Relaxed structures: Au2BrI

In a sheet of Au2BrI, one I atom in 9 was replaced by S or Cl. All runs used one cell of 36 atoms, in which the atoms and the in-plane lattice relaxed.

A sheet of Au2BrI, relaxed in r2SCAN (our DFT code):
36
Lattice="12.8491 -0.2829 0 -0.2829 12.8491 0 0 0 17.2224" pbc="T T F"
Br 10.66 1.906 6.54
Br 6.377 2 6.54
Br 2.094 2.094 6.54
Br 10.566 6.189 6.54
Br 6.283 6.283 6.54
Br 2 6.377 6.54
Br 10.472 10.472 6.54
Br 6.189 10.566 6.54
Br 1.906 10.66 6.54
Au 9.618 0.863 8.546
Au 5.335 0.957 8.546
Au 1.051 1.051 8.546
Au 11.703 2.949 8.546
Au 7.42 3.043 8.546
Au 3.137 3.137 8.546
Au 9.523 5.146 8.546
Au 5.24 5.24 8.546
Au 0.957 5.335 8.546
Au 11.609 7.232 8.546
Au 7.326 7.326 8.546
Au 3.043 7.42 8.546
Au 9.429 9.429 8.546
Au 5.146 9.523 8.546
Au 0.863 9.618 8.546
Au 11.515 11.515 8.546
Au 7.232 11.609 8.546
Au 2.949 11.703 8.546
I 8.566 -0.189 10.693
I 4.283 -0.094 10.693
I 0 0 10.693
I 8.472 4.094 10.693
I 4.189 4.189 10.693
I -0.094 4.283 10.693
I 8.377 8.377 10.693
I 4.094 8.472 10.693
I -0.189 8.566 10.693

A sheet of Au2BrI, relaxed in vdW-DF-cx (SIESTA):
36
Lattice="12.366 0.0743 0 0.0743 12.366 0 0 0 17.2224" pbc="T T F"
Br 2.073 2.073 6.459
Br 6.195 2.098 6.459
Br 10.317 2.123 6.459
Br 2.098 6.195 6.459
Br 6.22 6.22 6.459
Br 10.342 6.245 6.459
Br 2.123 10.317 6.459
Br 6.245 10.342 6.459
Br 10.367 10.367 6.459
Au 1.038 1.038 8.537
Au 5.16 1.063 8.537
Au 9.282 1.088 8.537
Au 3.108 3.108 8.537
Au 7.23 3.133 8.537
Au 11.352 3.158 8.537
Au 1.063 5.16 8.537
Au 5.185 5.185 8.537
Au 9.307 5.21 8.537
Au 3.133 7.23 8.537
Au 7.255 7.255 8.537
Au 11.377 7.28 8.537
Au 1.088 9.282 8.537
Au 5.21 9.307 8.537
Au 9.332 9.332 8.537
Au 3.158 11.352 8.537
Au 7.28 11.377 8.537
Au 11.402 11.402 8.537
I 0 0 10.793
I 4.122 0.025 10.793
I 8.244 0.05 10.793
I 0.025 4.122 10.793
I 4.147 4.147 10.793
I 8.269 4.172 10.793
I 0.05 8.244 10.793
I 4.172 8.269 10.793
I 8.294 8.294 10.793

S substituting for I in a sheet of Au2BrI, 1 in 9, spin-polarized, relaxed in r2SCAN (our DFT code):
36
Lattice="12.8514 -0.1466 0 -0.1466 12.8514 0 0 0 17.2224" pbc="T T F"
Br 2.369 2.369 6.411
Br 10.336 10.336 6.411
Br 6.446 2.047 6.637
Br 10.636 2.069 6.553
Br 10.658 6.259 6.637
Br 2.047 6.446 6.637
Br 6.352 6.352 6.619
Br 2.069 10.636 6.553
Br 6.259 10.658 6.637
Au 1.16 1.16 8.211
Au 11.545 11.545 8.211
Au 5.342 1.016 8.619
Au 9.647 0.963 8.562
Au 7.475 3.105 8.64
Au 11.742 3.057 8.562
Au 3.268 3.268 8.555
Au 9.6 5.23 8.64
Au 1.016 5.342 8.619
Au 5.323 5.323 8.644
Au 7.381 7.381 8.644
Au 11.689 7.363 8.619
Au 3.105 7.475 8.64
Au 9.437 9.437 8.555
Au 0.963 9.647 8.562
Au 5.23 9.6 8.64
Au 3.057 11.742 8.562
Au 7.363 11.689 8.619
S 0 0 9.747
I 4.189 -0.018 10.72
I -0.018 4.189 10.72
I 12.723 8.516 10.72
I 8.516 12.723 10.72
I 4.248 4.248 10.778
I 8.534 4.171 10.775
I 4.171 8.534 10.775
I 8.457 8.457 10.778

S substituting for I in a sheet of Au2BrI, 1 in 9, spin-polarized, relaxed in PBEsol (our DFT code):
36
Lattice="12.4293 -0.0382 0 -0.0382 12.4293 0 0 0 17.2224" pbc="T T F"
Br 2.308 2.308 6.361
Br 10.083 10.083 6.361
Br 6.253 2.033 6.619
Br 10.292 2.099 6.563
Br 10.358 6.138 6.619
Br 6.196 6.196 6.602
Br 2.033 6.253 6.619
Br 2.099 10.292 6.563
Br 6.138 10.358 6.619
Au 1.132 1.132 8.21
Au 11.259 11.259 8.21
Au 3.157 3.157 8.534
Au 9.234 9.234 8.534
Au 5.177 1.022 8.618
Au 9.364 0.974 8.582
Au 7.268 3.048 8.64
Au 11.417 3.027 8.582
Au 9.343 5.124 8.64
Au 1.022 5.177 8.618
Au 5.183 5.183 8.627
Au 7.208 7.208 8.627
Au 11.369 7.214 8.618
Au 3.048 7.268 8.64
Au 5.124 9.343 8.64
Au 0.974 9.364 8.582
Au 3.027 11.417 8.582
Au 7.214 11.369 8.618
S 0 0 9.8
I 4.079 0.015 10.752
I 0.015 4.079 10.752
I 4.124 4.124 10.76
I 8.281 4.11 10.788
I 4.11 8.281 10.788
I 8.267 8.267 10.76
I 12.376 8.312 10.752
I 8.312 12.376 10.752

S substituting for I in a sheet of Au2BrI, 1 in 9, spin-polarized, relaxed in vdW-DF-cx (SIESTA):
36
Lattice="12.3159 0.2179 0 0.2179 12.3159 0 0 0 17.2224" pbc="T T F"
Br 2.327 2.327 6.28
Br 10.207 10.207 6.28
Br 10.208 2.326 6.483
Br 6.267 6.267 6.522
Br 2.326 10.208 6.483
Br 6.23 2.127 6.562
Br 2.127 6.23 6.562
Br 10.406 6.304 6.562
Br 6.304 10.406 6.562
Au 1.134 1.134 8.17
Au 11.4 11.4 8.17
Au 3.194 3.194 8.512
Au 9.34 9.34 8.512
Au 5.125 1.094 8.613
Au 9.298 1.179 8.586
Au 7.244 3.172 8.642
Au 11.355 3.235 8.586
Au 1.094 5.125 8.613
Au 5.242 5.242 8.613
Au 9.362 5.29 8.642
Au 3.172 7.244 8.642
Au 7.292 7.292 8.613
Au 11.44 7.409 8.613
Au 1.179 9.298 8.586
Au 5.29 9.362 8.642
Au 3.235 11.355 8.586
Au 7.409 11.44 8.613
S 0 0 9.821
I 4.165 4.165 10.838
I 8.369 8.369 10.838
I 4.033 0.085 10.859
I 0.085 4.033 10.859
I 8.271 4.263 10.874
I 4.263 8.271 10.874
I 12.449 8.501 10.859
I 8.501 12.449 10.859

Cl substituting for I in a sheet of Au2BrI, 1 in 9, relaxed in r2SCAN (our DFT code):
36
Lattice="12.8174 -0.2264 0 -0.2264 12.8174 0 0 0 17.2224" pbc="T T F"
Br 10.623 1.968 6.51
Br 2.16 2.16 6.529
Br 10.431 10.431 6.529
Br 1.968 10.623 6.51
Br 6.387 2.009 6.582
Br 10.582 6.204 6.582
Br 6.296 6.296 6.574
Br 2.009 6.387 6.582
Br 6.204 10.582 6.582
Au 1.066 1.066 8.432
Au 11.525 11.525 8.432
Au 9.616 0.903 8.527
Au 11.688 2.975 8.527
Au 0.903 9.616 8.527
Au 2.975 11.688 8.527
Au 5.32 0.973 8.583
Au 7.422 3.058 8.589
Au 3.175 3.175 8.571
Au 9.533 5.169 8.589
Au 0.973 5.32 8.583
Au 5.259 5.259 8.59
Au 7.332 7.332 8.59
Au 11.618 7.271 8.583
Au 3.058 7.422 8.589
Au 9.417 9.417 8.571
Au 5.169 9.533 8.589
Au 7.271 11.618 8.583
Cl 0 0 10.243
I 4.184 -0.06 10.695
I 8.478 4.113 10.731
I -0.06 4.184 10.695
I 4.207 4.207 10.741
I 8.384 8.384 10.741
I 12.652 8.407 10.695
I 4.113 8.478 10.731
I 8.407 12.652 10.695

Cl substituting for I in a sheet of Au2BrI, 1 in 9, relaxed in PBEsol (our DFT code):
36
Lattice="12.4618 -0.1751 0 -0.1751 12.4618 0 0 0 17.2224" pbc="T T F"
Br 10.336 1.951 6.494
Br 2.089 2.089 6.533
Br 10.198 10.198 6.533
Br 1.951 10.336 6.494
Br 6.212 1.984 6.559
Br 6.143 6.143 6.565
Br 10.302 6.075 6.559
Br 1.984 6.212 6.559
Br 6.075 10.302 6.559
Au 9.344 0.913 8.519
Au 1.031 1.031 8.469
Au 11.374 2.943 8.519
Au 0.913 9.344 8.519
Au 11.256 11.256 8.469
Au 2.943 11.374 8.519
Au 5.178 0.965 8.572
Au 7.223 3.005 8.581
Au 3.085 3.085 8.581
Au 5.128 5.128 8.59
Au 9.282 5.064 8.581
Au 0.965 5.178 8.572
Au 11.321 7.109 8.572
Au 3.005 7.223 8.581
Au 7.159 7.159 8.59
Au 9.202 9.202 8.581
Au 5.064 9.282 8.581
Au 7.109 11.321 8.572
Cl 0 0 10.309
I 4.075 -0.047 10.703
I 8.258 4.028 10.739
I -0.047 4.075 10.703
I 12.334 8.211 10.703
I 4.028 8.258 10.739
I 8.211 12.334 10.703
I 4.102 4.102 10.755
I 8.185 8.185 10.755

Cl substituting for I in a sheet of Au2BrI, 1 in 9, relaxed in vdW-DF-cx (SIESTA):
36
Lattice="12.3405 0.073 0 0.073 12.3405 0 0 0 17.2224" pbc="T T F"
Br 10.273 2.141 6.409
Br 2.141 10.273 6.409
Br 2.11 2.11 6.47
Br 6.193 2.082 6.493
Br 2.082 6.193 6.493
Br 6.207 6.207 6.486
Br 10.331 6.22 6.493
Br 6.22 10.331 6.493
Br 10.304 10.304 6.47
Au 1.047 1.047 8.479
Au 9.264 1.093 8.496
Au 11.32 3.149 8.496
Au 1.093 9.264 8.496
Au 3.149 11.32 8.496
Au 11.367 11.367 8.479
Au 5.142 1.052 8.569
Au 3.123 3.123 8.579
Au 7.211 3.124 8.575
Au 1.052 5.142 8.569
Au 5.181 5.181 8.577
Au 9.289 5.202 8.575
Au 3.124 7.211 8.575
Au 7.233 7.233 8.577
Au 11.362 7.272 8.569
Au 5.202 9.289 8.575
Au 9.29 9.29 8.579
Au 7.272 11.362 8.569
Cl 0 0 10.38
I 4.008 0.036 10.789
I 0.036 4.008 10.789
I 4.154 4.154 10.846
I 8.259 4.155 10.829
I 4.155 8.259 10.829
I 8.26 8.26 10.846
I 12.378 8.406 10.789
I 8.406 12.378 10.789
